Relaxed structures: LiNbS2

Films of LiNbS2 with (10-10) faces were cut to different thicknesses. Each has the bulk's composition, and bare surfaces. The in-plane lattice was held at the bulk's, and all atoms relaxed.

The (10-10) surface of LiNbS2 (P63/mmc), 5.8 Å film, relaxed in PBEsol (GPAW):
16
Lattice="3.3298 0 0 0 12.853 0 0 0 17.8061" pbc="T T F"
S 0 1.721 6.564
S 0 4.705 6.564
Li 1.665 0.215 7.461
Li 1.665 6.211 7.461
Nb 1.665 3.213 7.625
Nb 1.665 9.64 7.623
S 0 7.985 8.256
S 0 11.294 8.256
S 1.665 1.559 9.55
S 1.665 4.868 9.55
Nb 0 3.213 10.183
Nb 0 9.64 10.182
Li 0 6.642 10.345
Li 0 12.638 10.345
S 1.665 8.148 11.242
S 1.665 11.132 11.242

The (10-10) surface of LiNbS2 (P63/mmc), 8.7 Å film, relaxed in PBEsol (GPAW):
24
Lattice="3.3298 0 0 0 12.853 0 0 0 20.6898" pbc="T T F"
S 0 1.684 6.483
S 0 4.742 6.483
Li 1.665 0.209 7.412
Li 1.665 6.217 7.412
Nb 1.665 3.213 7.469
Nb 1.665 9.64 7.75
S 0 7.961 8.321
S 0 11.318 8.321
S 1.665 1.681 9.429
S 1.665 4.746 9.429
Nb 0 9.64 10.232
Li 0 0 10.345
Li 0 6.426 10.345
Nb 0 3.213 10.458
S 1.665 8.107 11.261
S 1.665 11.172 11.261
S 0 1.535 12.368
S 0 4.892 12.368
Nb 1.665 3.213 12.94
Nb 1.665 9.64 13.221
Li 1.665 6.636 13.277
Li 1.665 12.644 13.277
S 0 8.11 14.207
S 0 11.169 14.207

The (10-10) surface of LiNbS2 (P63/mmc), 11.5 Å film, relaxed in PBEsol (GPAW):
32
Lattice="3.3298 0 0 0 12.853 0 0 0 23.5734" pbc="T T F"
S 0 1.682 6.464
S 0 4.745 6.464
Li 1.665 0.214 7.372
Li 1.665 6.213 7.372
Nb 1.665 3.213 7.464
Nb 1.665 9.64 7.764
S 0 7.966 8.332
S 0 11.313 8.332
S 1.665 1.665 9.398
S 1.665 4.762 9.398
Li 0 0.031 10.329
Li 0 6.396 10.329
Nb 0 9.64 10.256
Nb 0 3.213 10.364
S 1.665 8.087 11.274
S 1.665 11.192 11.274
S 0 1.661 12.299
S 0 4.766 12.299
Li 1.665 6.457 13.244
Nb 1.665 9.64 13.21
Li 1.665 12.822 13.244
Nb 1.665 3.213 13.317
S 0 8.091 14.175
S 0 11.188 14.175
S 1.665 1.54 15.242
S 1.665 4.887 15.242
Nb 0 3.213 15.809
Nb 0 9.64 16.109
Li 0 6.64 16.201
Li 0 12.639 16.201
S 1.665 8.108 17.109
S 1.665 11.171 17.109

The (10-10) surface of LiNbS2 (P63/mmc), 14.4 Å film, relaxed in PBEsol (GPAW):
40
Lattice="3.3298 0 0 0 12.853 0 0 0 26.4571" pbc="T T F"
S 0 1.681 6.457
S 0 4.745 6.457
Li 1.665 0.218 7.367
Li 1.665 6.209 7.367
Nb 1.665 3.213 7.457
Nb 1.665 9.64 7.76
S 0 7.97 8.336
S 0 11.309 8.336
S 1.665 1.663 9.391
S 1.665 4.764 9.391
Li 0 0.041 10.316
Li 0 6.385 10.316
Nb 0 9.64 10.262
Nb 0 3.213 10.361
S 1.665 8.088 11.277
S 1.665 11.191 11.277
S 0 1.653 12.283
S 0 4.774 12.283
Li 1.665 0 13.229
Nb 1.665 3.213 13.244
Li 1.665 6.426 13.229
Nb 1.665 9.64 13.214
S 0 8.079 14.174
S 0 11.2 14.174
S 1.665 1.662 15.18
S 1.665 4.765 15.18
Li 0 6.468 16.141
Nb 0 9.64 16.096
Li 0 12.812 16.141
Nb 0 3.213 16.195
S 1.665 8.089 17.066
S 1.665 11.19 17.066
S 0 1.543 18.121
S 0 4.883 18.121
Nb 1.665 3.213 18.697
Nb 1.665 9.64 19
Li 1.665 6.644 19.09
Li 1.665 12.635 19.09
S 0 8.107 20
S 0 11.172 20
